Relaxed structures: Ni2ZnAl2

Films of Ni2ZnAl2 with (0001) faces were cut to different thicknesses. Each has the bulk's composition, and bare surfaces. Indices refer to the conventional cell of the ordered crystal (P-3m1). The in-plane lattice was held at the bulk's, and all atoms relaxed.

The (0001) surface of Ni2ZnAl2 (P-3m1), 4.9 Å film, relaxed in r2SCAN:
5
Lattice="4.0001 0 0 -2 3.4642 0 0 0 16.3897" pbc="T T F"
Al 2 1.155 6.601
Ni 0 2.309 7.394
Zn 0 0 8.195
Ni 2 1.155 8.996
Al 0 2.309 9.789

The (0001) surface of Ni2ZnAl2 (P-3m1), 4.9 Å film, relaxed in PBEsol:
5
Lattice="3.9918 0 0 -1.9959 3.457 0 0 0 16.3897" pbc="T T F"
Al 1.996 1.152 6.596
Ni 0 2.305 7.398
Zn 0 0 8.195
Ni 1.996 1.152 8.992
Al 0 2.305 9.794

The (0001) surface of Ni2ZnAl2 (P-3m1), 9.7 Å film, relaxed in r2SCAN:
10
Lattice="4.0001 0 0 -2 3.4642 0 0 0 21.2606" pbc="T T F"
Al 2 1.155 6.594
Ni 0 2.309 7.443
Zn 0 0 8.155
Ni 2 1.155 8.981
Al 0 2.309 9.859
Al 2 1.155 11.402
Ni 0 2.309 12.279
Zn 0 0 13.105
Ni 2 1.155 13.818
Al 0 2.309 14.667

The (0001) surface of Ni2ZnAl2 (P-3m1), 9.7 Å film, relaxed in PBEsol:
10
Lattice="3.9918 0 0 -1.9959 3.457 0 0 0 21.2606" pbc="T T F"
Al 1.996 1.152 6.589
Ni 0 2.305 7.446
Zn 0 0 8.171
Ni 1.996 1.152 8.98
Al 0 2.305 9.861
Al 1.996 1.152 11.4
Ni 0 2.305 12.281
Zn 0 0 13.09
Ni 1.996 1.152 13.814
Al 0 2.305 14.672

The (0001) surface of Ni2ZnAl2 (P-3m1), 14.6 Å film, relaxed in r2SCAN:
15
Lattice="4.0001 0 0 -2 3.4642 0 0 0 26.1315" pbc="T T F"
Al 2 1.155 6.594
Ni 0 2.309 7.451
Zn 0 0 8.171
Ni 2 1.155 8.979
Al 0 2.309 9.881
Al 2 1.155 11.394
Ni 0 2.309 12.316
Zn 0 0 13.066
Ni 2 1.155 13.815
Al 0 2.309 14.738
Al 2 1.155 16.25
Ni 0 2.309 17.152
Zn 0 0 17.961
Ni 2 1.155 18.68
Al 0 2.309 19.538

The (0001) surface of Ni2ZnAl2 (P-3m1), 14.6 Å film, relaxed in PBEsol:
15
Lattice="3.9918 0 0 -1.9959 3.457 0 0 0 26.1315" pbc="T T F"
Al 1.996 1.152 6.591
Ni 0 2.305 7.458
Zn 0 0 8.189
Ni 1.996 1.152 8.98
Al 0 2.305 9.885
Al 1.996 1.152 11.395
Ni 0 2.305 12.319
Zn 0 0 13.066
Ni 1.996 1.152 13.812
Al 0 2.305 14.737
Al 1.996 1.152 16.247
Ni 0 2.305 17.152
Zn 0 0 17.942
Ni 1.996 1.152 18.674
Al 0 2.305 19.54
